Relaxed structures: BiSb3Se6

In a sheet of BiSb3Se6, every Se atom was replaced by S or Te. Each began in the structure of BiSb3Se6, and the atoms and the in-plane lattice relaxed within its symmetry.

A sheet of BiSb3Se6, relaxed in PBEsol (VASP):
10
Lattice="0 -6.9816 0 4.0251 0 0 0 0 19.9411" pbc="T T F"
Se 0 -4.571 6.523
Se 2.013 -1.242 6.546
Bi 2.013 -5.81 8.129
Sb 0 -2.346 8.09
Se 2.013 -3.481 10.009
Se 0 -0.005 10.036
Sb 0 -4.661 11.834
Sb 2.013 -1.157 11.919
Se 2.013 -5.818 13.401
Se 0 -2.327 13.423

A sheet of BiSb3S6, relaxed in PBEsol (VASP):
10
Lattice="0 -6.7945 0 3.8877 0 0 0 0 19.5675" pbc="T T F"
S 0 -4.396 6.527
S 1.944 -1.236 6.546
Bi 1.944 -5.64 8.027
Sb 0 -2.289 7.954
S 0 -6.733 9.848
S 1.944 -3.442 9.818
Sb 0 -4.568 11.546
Sb 1.944 -1.132 11.683
S 1.944 -5.71 13.009
S 0 -2.223 13.05

A sheet of BiSb3Te6, relaxed in PBEsol (VASP):
10
Lattice="0 -7.3944 0 4.2638 0 0 0 0 20.4508" pbc="T T F"
Te 0 -4.855 6.519
Te 2.132 -1.3 6.552
Bi 2.132 -6.155 8.263
Sb 0 -2.478 8.259
Te 2.132 -3.671 10.265
Te 0 -0.024 10.291
Sb 0 -4.931 12.2
Sb 2.132 -1.229 12.267
Te 2.132 -6.15 13.908
Te 0 -2.482 13.927

A sheet of BiSb3S6, held on the lattice of BiSb3Se6, relaxed in PBEsol (VASP):
10
Lattice="0 -6.9827 0 4.0253 0 0 0 0 19.9411" pbc="T T F"
S 0 -4.465 6.81
S 2.013 -1.337 6.884
Sb 0 -2.382 8.208
Bi 2.013 -5.768 8.25
S 0 -6.812 10.007
S 2.013 -3.642 10.029
Sb 0 -4.744 11.675
Sb 2.013 -1.146 11.83
S 2.013 -5.933 13.091
S 0 -2.177 13.124
